Relaxed structures: GeSiO4

In GeSiO4, one Ge atom in 6 (site 2 of 2) was replaced by B, Al or Ga. All runs used one cell of 36 atoms, in which the atoms and the lattice relaxed.

B substituting for Ge (site 2 of 2) in GeSiO4 (Pmmm), 1 in 6, spin-polarized, relaxed in PBEsol (Quantum ESPRESSO):
36
Lattice="0 0.0172 -6.1472 0 -6.1109 0.0172 -8.2395 0 0" pbc="T T T"
O -6.866 -4.738 -6.073
O -4.129 -1.185 -6.14
O -1.363 -1.185 -6.14
B -6.866 -3.577 -5.318
O -2.746 -3.047 -4.971
O -8.109 -3.088 -4.884
O -5.622 -3.088 -4.884
O -8.23 -6.078 -4.205
O -5.501 -6.078 -4.205
O -2.746 -6.079 -4.219
O -4.117 -1.85 -3.155
O -1.375 -1.85 -3.155
Si -4.121 -6.077 -3.089
Si -1.371 -6.077 -3.089
O -6.866 -4.213 -3.077
O -4.111 -4.209 -3.131
O -1.381 -4.209 -3.131
Si -2.746 -3.031 -3.148
O -6.866 -1.842 -3.069
Si -6.866 -0.001 -3.079
Si -5.483 -3.018 -3.001
Si -0.009 -3.018 -3.001
O -5.487 -6.067 -1.943
O -2.746 -6.096 -1.946
O -0.005 -6.067 -1.943
O -5.478 -3.031 -1.324
O -2.746 -3.044 -1.319
O -0.014 -3.031 -1.324
Ge -4.189 -3.053 -0.101
Ge -1.303 -3.053 -0.101
O -4.139 -4.917 -0.002
O -1.353 -4.917 -0.002
O -6.866 -1.141 -0.041
Ge -8.215 -0.012 -0.027
Ge -5.517 -0.012 -0.027
Ge -2.746 -0.001 -0.021

Al substituting for Ge (site 2 of 2) in GeSiO4 (Pmmm), 1 in 6, relaxed in PBEsol (Quantum ESPRESSO):
{"group": "Pmmm", "cell": {"a": 6.085, "b": 6.114, "c": 8.328}, "sites": [["Al", "1g", 0, 0.5, 0.5], ["Ge", "1a", 0, 0, 0], ["Ge", "2q", 0, 0, 0.3365], ["Ge", "2r", 0, 0.5, 0.1702], ["O", "2i", 0.315, 0, 0], ["O", "2k", 0.2041, 0.5, 0], ["O", "2n", 0, 0.1983, 0.5], ["O", "2p", 0.5, 0.3066, 0.5], ["O", "4u", 0, 0.1953, 0.1673], ["O", "4v", 0.5, 0.3065, 0.1655], ["O", "4w", 0.3157, 0, 0.3332], ["O", "4x", 0.2076, 0.5, 0.3338], ["Si", "1d", 0.5, 0, 0.5], ["Si", "1f", 0.5, 0.5, 0], ["Si", "2s", 0.5, 0, 0.1666], ["Si", "2t", 0.5, 0.5, 0.3325]]}

Ga substituting for Ge (site 2 of 2) in GeSiO4 (Pmmm), 1 in 6, relaxed in PBEsol (Quantum ESPRESSO):
{"group": "Pmmm", "cell": {"a": 6.105, "b": 6.139, "c": 8.36}, "sites": [["Ga", "1g", 0, 0.5, 0.5], ["Ge", "1a", 0, 0, 0], ["Ge", "2q", 0, 0, 0.3353], ["Ge", "2r", 0, 0.5, 0.1685], ["O", "2i", 0.3151, 0, 0], ["O", "2k", 0.2039, 0.5, 0], ["O", "2n", 0, 0.1932, 0.5], ["O", "2p", 0.5, 0.3075, 0.5], ["O", "4u", 0, 0.195, 0.1668], ["O", "4v", 0.5, 0.3062, 0.1642], ["O", "4w", 0.3162, 0, 0.3327], ["O", "4x", 0.2112, 0.5, 0.3277], ["Si", "1d", 0.5, 0, 0.5], ["Si", "1f", 0.5, 0.5, 0], ["Si", "2s", 0.5, 0, 0.1664], ["Si", "2t", 0.5, 0.5, 0.3315]]}
